YCoCu (Imma)

The starting structure is that of YPt2 (Fd-3m), with Pt replaced by equal parts of Co and Cu in one ordered arrangement.

How was it computed?
PBE: plane-wave DFT (GPAW), gave the structure
MACE-MPA-0: machine-learned potential, relaxed for itself
LDA: plane-wave DFT (VASP), at the PBE geometry

Computing times, on virtual CPUs of a shared server
Method | k-points | One run
PBE (GPAW) | 11×11×11 | 6 min on 8 CPUs
LDA (VASP) | 11×11×11 | not given
MACE-MPA-0 | n/a | under 1 s on 1 CPU
One run is the wall time to compute the 6-atom cell from scratch, at fixed geometry with those k-points, plus any analysis of its bands, orbitals and charges, which differs between methods.

The density of states is a broadened average over interpolated bands, and can be 20% or more from the value at the Fermi level itself. Bulk YCoCu was computed with parallel spins. At its relaxed geometry under PBE, one antiparallel start ends about 25 meV per magnetic atom higher, and no other order was tried.

What does the calculation predict?
Formation energy (eV/atom): PBE gives −0.162, MACE-MPA-0 gives −0.148
Spin moment per atom (μB): PBE gives 0.20, LDA gives 0.10
Volume per atom (Å³): PBE gives 16.11, MACE-MPA-0 gives 15.87
Bulk modulus (GPa): MACE-MPA-0 gives 101
Density of states at E_F (states/eV per atom): PBE gives 0.88, LDA gives 0.96

It has no band gap in PBE.

What is known of its stability?
At 0 K, MACE-MPA-0 finds no imaginary vibration in a supercell of 48 atoms.

Where are the atoms?
Orthorhombic, Imma (No. 74), with a = 5.108 Å, b = 5.113 Å, c = 7.403 Å
Co 4b (0, 0, 1/2)
Cu 4c (1/4, 1/4, 1/4)
Y 4e (0, 3/4, 0.129)